Computed properties of CuBiBr2I2 (P2/m)

The starting structure is that of PbI2 (P-3m1), with Pb replaced by equal parts of Cu and Bi and half of the I replaced by Br in one ordered arrangement.

The geometry is from PBE+D3(BJ) (GPAW, 550 eV cutoff) under symmetry constraints. Single-point runs followed with the hybrid HSE06 (PySCF) and LDA+U (VASP; U = 7 eV on Cu d).

Computing times, on virtual CPUs of a shared server
Method | k-points | One run
PBE+D3(BJ) (GPAW) | 4×6×4 | 1.8 min on 2 CPUs
LDA+U (VASP) | 4×6×4 | not given
r2SCAN+rVV10 (VASP) | 4×6×4 | not given
HSE06 (PySCF) | 2×4×2 | not given
One run is the wall time to compute the 6-atom cell from scratch, at fixed geometry with those k-points, plus any analysis of its bands, orbitals and charges, which differs between methods.

A machine-learned potential finds that this structure, once disturbed, distorts and gains at least 50 meV per atom. Spin-orbit coupling is left out of the properties listed below, though the crystal holds Bi and I. The formation energy's elemental references include the Br2 molecule and the I2 molecule. In LDA+U, the conduction edge lies off the points of symmetry and was only roughly located, which at times puts the electron mass 10% or more off.

Property | Method and value
Band gap (eV) | PBE+D3(BJ) gives 0.33, HSE06 gives 0.75, LDA+U gives 0.90
Formation energy (eV/atom) | PBE+D3(BJ) gives −0.635
Volume per atom (Å³) | PBE+D3(BJ) gives 31.90
Harmonic-mean electron mass (m_e) | LDA+U gives 0.419

In PBE+D3(BJ) the valence edge is mainly Cu d and I p; the conduction edge is mainly Bi p. The machine-learned potential PET-OMAD-S+D3(BJ) disagrees on the volume per atom, giving 28.94 Å³. r2SCAN+rVV10 in the program VASP disagrees on the harmonic-mean electron mass, giving 0.531 m_e.

At 0 K, PBE+D3(BJ) in the program VASP finds it unstable, with imaginary vibration at the zone centre (down to 27i cm⁻¹).

{"space_group": "P2/m (No. 10)", "abc_angstrom": [6.485, 4.068, 7.263], "angles": [90, 92.47, 90], "sites": [["Cu", "1b", 0, 0.5, 0], ["Br", "2n", 0.2698, 0.5, 0.6628], ["I", "2m", 0.2478, 0, 0.1488], ["Bi", "1c", 0, 0, 0.5]]}